Relaxed structures: Ba2AlSnAs

In Ba2AlSnAs, a fraction x of the Al atoms was replaced by In. Every composition used one cell of 10 atoms with 2 of these sites, and the atoms and the lattice relaxed.

Ba2AlSnAs (P21/m), relaxed in PBEsol (GPAW):
{"group": "P2_1/m", "cell": {"a": 7.964, "b": 4.614, "c": 9.94, "beta": 106.69}, "sites": [["Al", "2e", 0.4771, 0.25, 0.2665], ["As", "2e", 0.1664, 0.25, 0.1718], ["Ba", "2e", 0.1889, 0.75, 0.4022], ["Ba", "2e", 0.2388, 0.75, 0.9647], ["Sn", "2e", 0.334, 0.25, 0.6969]]}

Ba2AlSnAs (P21/m), relaxed in optB88-vdW (VASP):
{"group": "P2_1/m", "cell": {"a": 8.001, "b": 4.658, "c": 10.112, "beta": 107.04}, "sites": [["Al", "2e", 0.482, 0.25, 0.2658], ["As", "2e", 0.1696, 0.25, 0.1737], ["Ba", "2e", 0.1873, 0.75, 0.401], ["Ba", "2e", 0.2379, 0.75, 0.9668], ["Sn", "2e", 0.3256, 0.25, 0.6979]]}

Ba2AlSnAs (P21/m), relaxed in vdW-DF (SIESTA):
{"group": "P2_1/m", "cell": {"a": 8.145, "b": 4.74, "c": 10.387, "beta": 107.52}, "sites": [["Al", "2e", 0.4877, 0.25, 0.2638], ["As", "2e", 0.174, 0.25, 0.1748], ["Ba", "2e", 0.1908, 0.75, 0.3994], ["Ba", "2e", 0.2371, 0.75, 0.9689], ["Sn", "2e", 0.319, 0.25, 0.699]]}

Ba4AlInSn2As2 (Pm), relaxed in PBEsol (GPAW):
{"group": "Pm", "cell": {"a": 8.025, "b": 4.671, "c": 9.898, "beta": 106.2}, "sites": [["Al", "1a", 0.477, 0, 0.2698], ["As", "1a", 0.169, 0, 0.1743], ["As", "1b", 0.8486, 0.5, 0.8317], ["Ba", "1a", 0.7658, 0, 0.0343], ["Ba", "1a", 0.8175, 0, 0.5995], ["Ba", "1b", 0.1796, 0.5, 0.3991], ["Ba", "1b", 0.2448, 0.5, 0.9702], ["In", "1b", 0.519, 0.5, 0.7228], ["Sn", "1a", 0.3154, 0, 0.6939], ["Sn", "1b", 0.6634, 0.5, 0.3045]]}

Ba4AlInSn2As2 (Pm), relaxed in optB88-vdW (VASP):
{"group": "Pm", "cell": {"a": 8.084, "b": 4.721, "c": 10.06, "beta": 106.45}, "sites": [["Al", "1a", 0.4813, 0, 0.2686], ["As", "1a", 0.1724, 0, 0.1767], ["As", "1b", 0.848, 0.5, 0.8305], ["Ba", "1a", 0.7676, 0, 0.0319], ["Ba", "1a", 0.8171, 0, 0.6008], ["Ba", "1b", 0.1769, 0.5, 0.3979], ["Ba", "1b", 0.2449, 0.5, 0.9727], ["In", "1b", 0.514, 0.5, 0.7226], ["Sn", "1a", 0.307, 0, 0.6958], ["Sn", "1b", 0.6708, 0.5, 0.3027]]}

Ba4AlInSn2As2 (Pm), relaxed in GAM (VASP):
{"group": "Pm", "cell": {"a": 8.309, "b": 4.828, "c": 10.39, "beta": 106.99}, "sites": [["Al", "1a", 0.4822, 0, 0.2584], ["As", "1a", 0.1789, 0, 0.1787], ["As", "1b", 0.8398, 0.5, 0.8276], ["Ba", "1a", 0.7741, 0, 0.0347], ["Ba", "1a", 0.8012, 0, 0.5987], ["Ba", "1b", 0.203, 0.5, 0.398], ["Ba", "1b", 0.2386, 0.5, 0.9744], ["In", "1b", 0.5107, 0.5, 0.7366], ["Sn", "1a", 0.3012, 0, 0.6946], ["Sn", "1b", 0.6704, 0.5, 0.2984]]}

Ba4AlInSn2As2 (Pm), relaxed in vdW-DF (SIESTA):
{"group": "Pm", "cell": {"a": 8.26, "b": 4.813, "c": 10.364, "beta": 107.09}, "sites": [["Al", "1a", 0.488, 0, 0.2661], ["As", "1a", 0.1778, 0, 0.1781], ["As", "1b", 0.8433, 0.5, 0.8294], ["Ba", "1a", 0.7704, 0, 0.0305], ["Ba", "1a", 0.8146, 0, 0.6029], ["Ba", "1b", 0.1794, 0.5, 0.3951], ["Ba", "1b", 0.243, 0.5, 0.9752], ["In", "1b", 0.5066, 0.5, 0.7258], ["Sn", "1a", 0.2994, 0, 0.6965], ["Sn", "1b", 0.6775, 0.5, 0.3003]]}

Ba2InSnAs (P21/m), relaxed in r2SCAN (VASP):
{"group": "P2_1/m", "cell": {"a": 8.23, "b": 4.772, "c": 10.176, "beta": 106.7}, "sites": [["As", "2e", 0.1626, 0.25, 0.1736], ["Ba", "2e", 0.1796, 0.75, 0.3951], ["Ba", "2e", 0.232, 0.75, 0.9714], ["In", "2e", 0.4892, 0.25, 0.2706], ["Sn", "2e", 0.3138, 0.25, 0.6966]]}

Ba2InSnAs (P21/m), relaxed in PBEsol (GPAW):
{"group": "P2_1/m", "cell": {"a": 8.079, "b": 4.747, "c": 9.704, "beta": 105.02}, "sites": [["As", "2e", 0.1511, 0.25, 0.1706], ["Ba", "2e", 0.1672, 0.75, 0.3981], ["Ba", "2e", 0.2422, 0.75, 0.9703], ["In", "2e", 0.4758, 0.25, 0.289], ["Sn", "2e", 0.3255, 0.25, 0.6913]]}
